Relaxed structures: La2YLuO6

In La2YLuO6, every Y atom was replaced by Al or Sc. Each began in the structure of La2YLuO6, and the atoms and the lattice relaxed within its symmetry.

La2ScLuO6 (P3m1), unstable to distortion according to a learned potential, relaxed in PBE (VASP):
{"group": "P3m1", "cell": {"a": 3.752, "c": 11.92}, "sites": [["La", "1c", "2/3", "1/3", 0.3971], ["La", "1c", "2/3", "1/3", 0.8849], ["Lu", "1b", "1/3", "2/3", 0.1364], ["O", "1a", 0, 0, 0.5048], ["O", "1a", 0, 0, 0.9936], ["O", "1b", "1/3", "2/3", 0.3177], ["O", "1b", "1/3", "2/3", 0.8067], ["O", "1c", "2/3", "1/3", 0.1615], ["O", "1c", "2/3", "1/3", 0.659], ["Sc", "1b", "1/3", "2/3", 0.6383]]}

La2ScLuO6 (P3m1), held on the lattice of La2YLuO6, relaxed in PBE (VASP):
{"group": "P3m1", "cell": {"a": 3.798, "c": 12.059}, "sites": [["La", "1c", "2/3", "1/3", 0.3987], ["La", "1c", "2/3", "1/3", 0.8863], ["Lu", "1b", "1/3", "2/3", 0.139], ["O", "1a", 0, 0, 0.5018], ["O", "1a", 0, 0, 0.9903], ["O", "1b", "1/3", "2/3", 0.3178], ["O", "1b", "1/3", "2/3", 0.807], ["O", "1c", "2/3", "1/3", 0.1591], ["O", "1c", "2/3", "1/3", 0.6587], ["Sc", "1b", "1/3", "2/3", 0.6414]]}
